Relaxed structures: Ba3Ge2Si2

In Ba3Ge2Si2, one Si atom in 10 was replaced by Al, Ga or As. All runs used one cell of 35 atoms, in which the atoms and the lattice relaxed.

Al substituting for Si in Ba3Ge2Si2 (Immm), 1 in 10, relaxed in r2SCAN:
35
Lattice="8.3955 -5.1048 0 4.1991 10.2117 0 6.2973 2.5535 9.6773" pbc="T T T"
Ba 4.143 0.024 0.031
Ba 8.438 0.019 0.02
Ba 8.355 5.088 0.02
Ba 4.254 10.188 0.031
Si 6.297 -2.552 1.244
Si 10.503 2.423 1.197
Si 2.105 2.598 1.212
Si 6.29 2.684 1.197
Si 6.292 7.614 1.212
Ge 8.403 -2.566 2.602
Ge 4.208 2.526 2.557
Ge 8.396 2.554 2.563
Ge 12.584 2.582 2.557
Ge 8.39 7.673 2.602
Ba 6.314 0.004 3.513
Ba 10.495 -0.018 3.519
Ba 6.298 5.126 3.519
Ba 10.478 5.104 3.513
Ba 6.298 10.212 3.524
Ba 12.605 -2.572 6.086
Ba 12.583 2.575 6.086
Ba 8.396 2.554 6.172
Ba 12.61 7.64 6.177
Ba 8.382 7.679 6.177
Ge 10.475 -0.007 7.091
Ge 6.318 5.114 7.091
Ge 14.694 5.107 7.113
Ge 10.509 5.152 7.107
Ge 10.482 10.167 7.107
Al 12.594 0.001 8.462
Si 12.591 4.892 8.472
Si 8.399 5.078 8.463
Si 16.797 5.323 8.472
Si 12.592 10.241 8.463
Ba 10.496 7.66 9.667

Al substituting for Si in Ba3Ge2Si2 (Immm), 1 in 10, relaxed in PBEsol:
35
Lattice="8.2918 -4.9877 0 4.147 9.9773 0 6.2194 2.4948 9.6022" pbc="T T T"
Ba 4.1 0.023 0.028
Ba 8.333 0.026 0.022
Ba 8.252 4.964 0.022
Ba 4.193 9.955 0.028
Si 6.219 -2.494 1.235
Si 10.369 2.42 1.193
Si 2.074 2.512 1.195
Si 6.216 2.57 1.193
Si 6.219 7.466 1.195
Ge 8.298 -2.499 2.586
Ge 4.149 2.487 2.552
Ge 8.292 2.495 2.56
Ge 12.436 2.503 2.552
Ge 8.287 7.489 2.586
Ba 6.226 0.002 3.509
Ba 10.365 -0.011 3.513
Ba 6.22 5.001 3.513
Ba 10.359 4.988 3.509
Ba 6.22 9.977 3.513
Ba 12.443 -2.509 6.029
Ba 12.433 2.511 6.029
Ba 8.292 2.495 6.097
Ba 8.284 7.496 6.105
Ba 12.448 7.471 6.105
Ge 10.334 -0.003 7.018
Ge 6.251 4.993 7.018
Ge 10.376 5.011 7.045
Ge 14.512 4.99 7.045
Ge 10.356 9.956 7.045
Al 12.438 0.001 8.396
Si 12.44 4.855 8.406
Si 8.297 4.976 8.399
Si 16.584 5.124 8.406
Si 12.435 9.991 8.399
Ba 10.366 7.484 9.589

Ga substituting for Si in Ba3Ge2Si2 (Immm), 1 in 10, relaxed in r2SCAN:
35
Lattice="8.3967 -5.0971 0 4.2003 10.1975 0 6.2985 2.5502 9.6661" pbc="T T T"
Ba 4.156 0.016 0.019
Ba 8.432 0.012 0.015
Ba 8.364 5.089 0.015
Ba 4.243 10.182 0.019
Si 6.298 -2.548 1.23
Si 10.502 2.421 1.199
Si 2.104 2.527 1.212
Si 6.293 2.68 1.199
Si 6.295 7.671 1.212
Ge 8.4 -2.551 2.591
Ge 4.207 2.537 2.556
Ge 8.398 2.55 2.561
Ge 12.589 2.564 2.556
Ge 8.396 7.652 2.591
Ba 6.307 0.01 3.509
Ba 10.492 -0.026 3.514
Ba 6.304 5.127 3.514
Ba 10.488 5.091 3.509
Ba 6.3 10.198 3.523
Ba 12.6 -2.545 6.102
Ba 12.592 2.549 6.102
Ba 8.398 2.55 6.164
Ba 12.609 7.623 6.165
Ba 8.387 7.675 6.165
Ge 10.476 0.006 7.084
Ge 6.32 5.095 7.084
Ge 10.51 5.126 7.096
Ge 14.696 5.101 7.105
Ge 10.485 10.172 7.096
Ga 12.596 0.002 8.465
Si 12.597 4.904 8.461
Si 8.403 5.13 8.453
Si 16.796 5.297 8.461
Si 12.592 10.169 8.453
Ba 10.498 7.649 9.659

Ga substituting for Si in Ba3Ge2Si2 (Immm), 1 in 10, relaxed in PBEsol:
35
Lattice="8.2907 -4.9825 0 4.1461 9.9662 0 6.2184 2.4919 9.5905" pbc="T T T"
Ba 4.109 0.018 0.019
Ba 8.324 0.021 0.016
Ba 8.258 4.963 0.016
Ba 4.182 9.948 0.019
Si 6.218 -2.491 1.219
Si 10.366 2.438 1.194
Si 2.074 2.495 1.194
Si 6.216 2.546 1.194
Si 6.217 7.471 1.194
Ge 8.294 -2.494 2.575
Ge 4.147 2.489 2.552
Ge 8.291 2.492 2.557
Ge 12.435 2.495 2.552
Ge 8.289 7.478 2.575
Ba 6.222 0.002 3.506
Ba 10.361 -0.01 3.508
Ba 6.221 4.994 3.508
Ba 10.36 4.982 3.506
Ba 6.219 9.966 3.509
Ba 12.44 -2.493 6.044
Ba 12.433 2.494 6.044
Ba 8.291 2.492 6.088
Ba 8.283 7.484 6.092
Ba 12.445 7.466 6.092
Ge 10.337 -0.002 7.015
Ge 6.245 4.986 7.015
Ge 10.372 4.998 7.033
Ge 14.51 4.984 7.032
Ge 10.356 9.952 7.033
Ga 12.436 0.001 8.398
Si 12.439 4.886 8.394
Si 8.297 4.978 8.389
Si 16.58 5.081 8.394
Si 12.431 9.972 8.389
Ba 10.364 7.475 9.581

As substituting for Si in Ba3Ge2Si2 (Immm), 1 in 10, relaxed in r2SCAN:
35
Lattice="8.4799 -5.0874 0 4.2434 10.1806 0 6.3617 2.5466 9.6343" pbc="T T T"
Ba 8.484 -0.048 0.004
Ba 4.242 5.091 0.004
Ba 8.48 5.142 0.004
Si 2.133 2.373 1.199
Si 10.595 2.364 1.192
Si 6.369 2.73 1.192
Si 6.351 7.809 1.199
Si 6.36 -2.543 1.329
Ge 4.252 2.514 2.536
Ge 8.482 2.547 2.537
Ge 12.711 2.58 2.536
Ge 8.521 -2.532 2.613
Ge 8.443 7.626 2.613
Ba 10.607 -0.05 3.492
Ba 6.386 0.04 3.495
Ba 6.357 5.144 3.492
Ba 10.578 5.054 3.495
Ba 6.364 10.181 3.552
Ba 8.482 2.547 6.119
Ba 12.691 7.57 6.13
Ba 8.516 7.705 6.13
Ba 12.707 -2.452 6.154
Ba 12.736 2.459 6.154
Ge 10.396 0.005 6.965
Ge 6.568 5.089 6.965
Ge 10.643 5.056 7.096
Ge 14.844 5.094 7.124
Ge 10.564 10.219 7.096
As 12.722 0.003 8.373
Si 12.749 4.927 8.447
Si 8.541 5.249 8.42
Si 16.938 5.261 8.447
Si 12.666 10.026 8.42
Ba 14.824 -2.49 9.63
Ba 10.62 2.497 9.63

As substituting for Si in Ba3Ge2Si2 (Immm), 1 in 10, relaxed in PBEsol:
35
Lattice="8.3349 -4.9724 0 4.1679 9.9455 0 6.2514 2.4866 9.573" pbc="T T T"
Ba 8.333 -0.028 0.006
Ba 4.168 4.973 0.009
Ba 8.337 5.001 0.006
Si 2.084 2.361 1.193
Si 10.416 2.401 1.191
Si 6.255 2.573 1.191
Si 6.251 7.584 1.193
Si 6.251 -2.486 1.304
Ge 4.167 2.464 2.539
Ge 8.335 2.487 2.543
Ge 12.503 2.509 2.539
Ge 8.366 -2.476 2.598
Ge 8.304 7.45 2.598
Ba 6.27 0.026 3.499
Ba 10.429 -0.023 3.486
Ba 10.4 4.948 3.499
Ba 6.242 4.997 3.486
Ba 6.252 9.946 3.547
Ba 12.488 -2.431 6.084
Ba 12.517 2.432 6.084
Ba 8.335 2.487 6.058
Ba 12.467 7.42 6.067
Ba 8.371 7.499 6.067
Ge 10.268 0 6.918
Ge 6.402 4.973 6.918
Ge 10.439 4.934 7.033
Ge 10.399 9.985 7.033
Ge 14.587 4.973 7.051
As 12.503 0 8.351
Si 12.517 4.928 8.386
Si 16.656 5.019 8.386
Si 8.371 5.084 8.375
Si 12.467 9.835 8.375
Ba 14.565 -2.452 9.564
Ba 10.44 2.453 9.564
